Relaxed structures: Li3FeN2

A uniaxial stress strained Li3FeN2 along [010]. Positive strain is tensile. Indices refer to the conventional cell of the ordered crystal (Ibam). The atoms and the rest of the lattice relaxed, so that the only stress is the imposed one.

Li3FeN2 (Ibam), -2.4% uniaxial strain along [010], spin-polarized, relaxed in PBEsol (VASP):
{"group": "Ibam", "cell": {"a": 4.761, "b": 9.173, "c": 4.622}, "sites": [["Fe", "4a", 0, 0, 0.25], ["Li", "4b", 0, 0.5, 0.25], ["Li", "8g", 0, 0.2583, 0.25], ["N", "8j", 0.2214, 0.1141, 0]]}

Li3FeN2 (Ibam), -1.2% uniaxial strain along [010], spin-polarized, relaxed in PBEsol (VASP):
{"group": "C2/m", "cell": {"a": 10.433, "b": 4.617, "c": 4.757, "beta": 117.12}, "sites": [["Fe", "4g", 0, 0.25, 0], ["Li", "4h", 0, 0.25, 0.5], ["Li", "8j", 0.2422, 0.25, 0.7422], ["N", "4i", 0.1138, 0.5, 0.3347], ["N", "4i", 0.1138, 0, 0.893]]}

Li3FeN2 (Ibam), +1.2% uniaxial strain along [010], spin-polarized, relaxed in PBEsol (VASP):
{"group": "C2/m", "cell": {"a": 10.631, "b": 4.608, "c": 4.749, "beta": 116.52}, "sites": [["Fe", "4g", 0, 0.25, 0], ["Li", "4h", 0, 0.25, 0.5], ["Li", "8j", 0.2433, 0.25, 0.7433], ["N", "4i", 0.1133, 0.5, 0.3329], ["N", "4i", 0.1133, 0, 0.8937]]}

Li3FeN2 (Ibam), +2.4% uniaxial strain along [010], spin-polarized, relaxed in PBEsol (VASP):
{"group": "Ibam", "cell": {"a": 4.745, "b": 9.624, "c": 4.605}, "sites": [["Fe", "4a", 0, 0, 0.25], ["Li", "4b", 0, 0.5, 0.25], ["Li", "8g", 0, 0.2562, 0.25], ["N", "8j", 0.2189, 0.113, 0]]}

Li3FeN2 (Ibam), +2.4% uniaxial strain along [010], other dimensions held, spin-polarized, relaxed in PBEsol (VASP):
{"group": "Ibam", "cell": {"a": 4.753, "b": 9.624, "c": 4.612}, "sites": [["Fe", "4a", 0, 0, 0.25], ["Li", "4b", 0, 0.5, 0.25], ["Li", "8g", 0, 0.2562, 0.25], ["N", "8j", 0.2187, 0.1129, 0]]}
